Relaxed structures: MgY2N

One point defect at a time was put into MgY2N: Mg vacancy; Y-on-Mg antisite. The perfect cell has 32 atoms. Its lattice was held, and the atoms relaxed.

MgY2N (P63/mmc), relaxed in PBEsol:
{"group": "P6_3/mmc", "cell": {"a": 3.445, "c": 16.713}, "sites": [["Mg", "2d", "1/3", "2/3", 0.75], ["N", "2a", 0, 0, 0], ["Y", "4f", "1/3", "2/3", 0.0788]]}

MgY2N (P63/mmc), relaxed in r2SCAN+D3(BJ):
{"group": "P6_3/mmc", "cell": {"a": 3.475, "c": 16.678}, "sites": [["Mg", "2d", "1/3", "2/3", 0.75], ["N", "2a", 0, 0, 0], ["Y", "4f", "1/3", "2/3", 0.0799]]}

A neutral Mg vacancy in MgY2N (P63/mmc), 32-atom cell, relaxed in r2SCAN:
{"group": "P-6m2", "cell": {"a": 6.984, "c": 16.786}, "sites": [["Mg", "1f", "2/3", "1/3", 0.5], ["Mg", "3j", 0.507, 0.014, 0], ["Mg", "3k", 0.1659, 0.3319, 0.5], ["N", "2h", "1/3", "2/3", 0.2486], ["N", "6n", 0.3316, 0.1658, 0.2492], ["Y", "2g", 0, 0, 0.3271], ["Y", "2i", "2/3", "1/3", 0.1713], ["Y", "6n", 0.1681, 0.3362, 0.1687], ["Y", "6n", 0.5001, 0.0002, 0.3286]]}

A neutral Mg vacancy in MgY2N (P63/mmc), 32-atom cell, relaxed in PBEsol:
{"group": "P-6m2", "cell": {"a": 6.89, "c": 16.713}, "sites": [["Mg", "1f", "2/3", "1/3", 0.5], ["Mg", "3j", 0.5052, 0.0105, 0], ["Mg", "3k", 0.1665, 0.333, 0.5], ["N", "2h", "1/3", "2/3", 0.2488], ["N", "6n", 0.3314, 0.1657, 0.2493], ["Y", "2g", 0, 0, 0.3274], ["Y", "2i", "2/3", "1/3", 0.1718], ["Y", "6n", 0.1679, 0.3358, 0.1697], ["Y", "6n", 0.5, 0, 0.3282]]}

A neutral Mg vacancy in MgY2N (P63/mmc), 32-atom cell, relaxed in r2SCAN+D3(BJ):
{"group": "P-6m2", "cell": {"a": 6.951, "c": 16.678}, "sites": [["Mg", "1f", "2/3", "1/3", 0.5], ["Mg", "3j", 0.5072, 0.0144, 0], ["Mg", "3k", 0.166, 0.3319, 0.5], ["N", "2h", "1/3", "2/3", 0.2483], ["N", "6n", 0.3316, 0.1658, 0.249], ["Y", "2g", 0, 0, 0.3275], ["Y", "2i", "2/3", "1/3", 0.1706], ["Y", "6n", 0.1679, 0.3359, 0.1678], ["Y", "6n", 0.5, 0, 0.3289]]}

A neutral Y-on-Mg antisite in MgY2N (P63/mmc), 32-atom cell, relaxed in r2SCAN:
{"group": "P-6m2", "cell": {"a": 6.984, "c": 16.786}, "sites": [["Mg", "1f", "2/3", "1/3", 0.5], ["Mg", "3j", 0.0057, 0.5028, 0], ["Mg", "3k", 0.167, 0.3339, 0.5], ["N", "2h", "1/3", "2/3", 0.2523], ["N", "6n", 0.3368, 0.1684, 0.2522], ["Y", "1a", 0, 0, 0], ["Y", "2g", 0, 0, 0.3305], ["Y", "2i", "2/3", "1/3", 0.1698], ["Y", "6n", 0.0002, 0.5001, 0.3302], ["Y", "6n", 0.1659, 0.3317, 0.1721]]}

A neutral Y-on-Mg antisite in MgY2N (P63/mmc), 32-atom cell, relaxed in PBEsol:
{"group": "P-6m2", "cell": {"a": 6.89, "c": 16.713}, "sites": [["Mg", "1f", "2/3", "1/3", 0.5], ["Mg", "3j", 0.0057, 0.5028, 0], ["Mg", "3k", 0.167, 0.3339, 0.5], ["N", "2h", "1/3", "2/3", 0.2521], ["N", "6n", 0.3357, 0.1678, 0.2519], ["Y", "1a", 0, 0, 0], ["Y", "2g", 0, 0, 0.3299], ["Y", "2i", "2/3", "1/3", 0.1705], ["Y", "6n", 0.0001, 0.5001, 0.3296], ["Y", "6n", 0.166, 0.332, 0.1722]]}

A neutral Y-on-Mg antisite in MgY2N (P63/mmc), 32-atom cell, relaxed in r2SCAN+D3(BJ):
{"group": "P-6m2", "cell": {"a": 6.951, "c": 16.678}, "sites": [["Mg", "1d", "1/3", "2/3", 0.5], ["Mg", "3j", 0.1639, 0.3279, 0], ["Mg", "3k", 0.3327, 0.1663, 0.5], ["N", "2g", 0, 0, 0.2523], ["N", "6n", 0.0032, 0.5016, 0.2522], ["Y", "1e", "2/3", "1/3", 0], ["Y", "2h", "1/3", "2/3", 0.1692], ["Y", "2i", "2/3", "1/3", 0.331], ["Y", "6n", 0.1666, 0.3332, 0.3307], ["Y", "6n", 0.3348, 0.1674, 0.1715]]}
